Crystal record: TiSe2S (P21/m)

TiSe2S was modelled from TiS3 (P21/m) by replacing 66.7% of the S by Se in an ordered pattern.

Structure relaxed by HSE06+D3 in the program VASP. Also run on that structure: r2SCAN (VASP) and MVS (VASP). Relaxed separately: r2SCAN+D3(BJ) (VASP).

Computing times, on virtual CPUs of a shared Intel Xeon server
Method | k-points | One run
HSE06+D3 (VASP) | 3×5×2 | 8 min on 8 CPUs
r2SCAN+D3(BJ) (VASP) | 8×12×5 | 6.2 min on 2 CPUs
r2SCAN (VASP) | 8×12×5 | 7.8 min on 2 CPUs
MVS (VASP) | 8×12×5 | 5.9 min on 2 CPUs
One run is the wall time to compute the 8-atom cell from scratch, at fixed geometry with those k-points, plus any analysis of its bands, orbitals and charges, which differs between methods. Semilocal runs correct the energies, forces and stresses of HSE06+D3 (VASP) for a coarse k-mesh, and a single run's time leaves them out.

The formation energy's elemental references include the S8 molecule. HSE06+D3 (VASP): In tests on layered crystals, this functional mostly had a layer's own lattice within 1%, but put the layers 2 to 3% too far apart. MVS is the meta-GGA “made very simple”, a forerunner of SCAN. The HSE06+D3 k-mesh is coarse, which can put its gap about 0.05 eV off.

The crystal is monoclinic (P21/m). Its primitive cell in fractional coordinates:
a, b, c = 5.131, 3.491, 9.239 Å; α, β, γ = 90°, 98.1°, 90°
S 0.043 0.75 0.8044
S 0.957 0.25 0.1956
Se 0.631 0.75 0.8365
Se 0.369 0.25 0.1635
Se 0.735 0.75 0.4507
Se 0.265 0.25 0.5493
Ti 0.2076 0.75 0.3421
Ti 0.7924 0.25 0.6579

Band gap (eV): HSE06+D3 gives 0.64, r2SCAN+D3(BJ) gives 0.18, r2SCAN gives 0.14, MVS gives 0.19
Formation energy (eV/atom): r2SCAN+D3(BJ) gives −1.050
Volume per atom (Å³): HSE06+D3 gives 20.48, r2SCAN+D3(BJ) gives 20.40

In HSE06+D3 the valence edge is mainly Se p and Ti d; the conduction edge is mainly Ti d. The tight-binding model GFN1-xTB disagrees on the volume per atom, giving 17.57 Å³.

Its HSE06+D3 energy of mixing from TiS3 and TiSe3 in the P21/m structure is +6 meV/atom.